Crystal record: NdNi5Hg (Pnma)

The starting structure is that of TmCu5Sn (Pnma), with Tm replaced by Nd, Cu replaced by Ni, and Sn replaced by Hg.

Method
VASP relaxed the atoms and the lattice in PBE, with PBE PAW potentials (Ni_pv, Nd_3, Hg), a 520 eV cutoff, Gaussian smearing of 0.1 eV and 3×6×3 k-points along the computed cell's own vectors. The spins are collinear and spin–orbit coupling is left out, so no moment has an orbital part. An atom's moment is the part within a sphere round it, so the atoms' moments needn't add up to the cell's.

Computing times, on virtual CPUs of a shared server
Method | k-points | Work | Runs | Total CPU time
PBE (VASP) | 3×6×3 | 1 cell of 28 atoms, relaxed | 2 | 3.8 h
A total includes any relaxation, mostly from another method's geometry, and further runs for band edges, spin states, other properties or references, whose cells and meshes can differ.

The 4f electrons of Nd are frozen in the core, as in Nd³⁺, so no computed moment includes theirs. By Hund's rules the free ion has 3.27 μB, from spin and orbit together, and a crystal's field can lower that. The PBE formation energy is against the pure elements, each relaxed by the same method, and has no fitted corrections. In a test on known compounds, such values lay typically 0.05 eV per atom from measured enthalpies, and over 0.18 in one case of ten. It doesn't show whether the crystal is stable against other compounds.

Structure
The crystal is orthorhombic (Pnma). Its 28-atom cell in POSCAR format:
NdNi5Hg
1.0
8.2069 0 0
0 4.8819 0
0 0 10.3718
Ni Nd Hg
20 4 4
Direct
0.3126 0.25 0.239
0.6874 0.75 0.761
0.1874 0.75 0.739
0.8126 0.25 0.261
0.0676 0.0009 0.3132
0.9324 0.9991 0.6868
0.4324 0.9991 0.8132
0.9324 0.5009 0.6868
0.5676 0.0009 0.1868
0.0676 0.4991 0.3132
0.5676 0.4991 0.1868
0.4324 0.5009 0.8132
0.423 0.25 0.0161
0.577 0.75 0.9839
0.077 0.75 0.5161
0.923 0.25 0.4839
0.0475 0.25 0.1134
0.9525 0.75 0.8866
0.4525 0.75 0.6134
0.5475 0.25 0.3866
0.2552 0.25 0.561
0.7448 0.75 0.439
0.2448 0.75 0.061
0.7552 0.25 0.939
0.1385 0.25 0.8655
0.8615 0.75 0.1345
0.3615 0.75 0.3655
0.6385 0.25 0.6345

Spin moments in μB, without the 4f electrons of Nd, in the same order of atoms:
PBE: 0.35 0.35 0.35 0.35 0.28 0.28 0.28 0.28 0.28 0.28 0.28 0.28 0.20 0.20 0.20 0.20 0.13 0.13 0.13 0.13 −0.03 −0.03 −0.03 −0.03 −0.01 −0.01 −0.01 −0.01

Results
Net spin moment of the 28-atom cell, without the 4f electrons of Nd: PBE gives 4.48 μB
Formation energy: PBE gives −0.192 eV/atom
Volume: PBE gives 14.84 Å³ per atom

In PBE the state given has parallel spins, and no gap or one of under 0.1 eV. Its spins started with sizes of 1.5 μB on Ni. The crystal was relaxed from a start with parallel spins. No other order was tried, so the true one is left open. The relaxation kept the symmetry of the atoms and their starting spins. Any distortions of under 0.02 Å were then averaged out.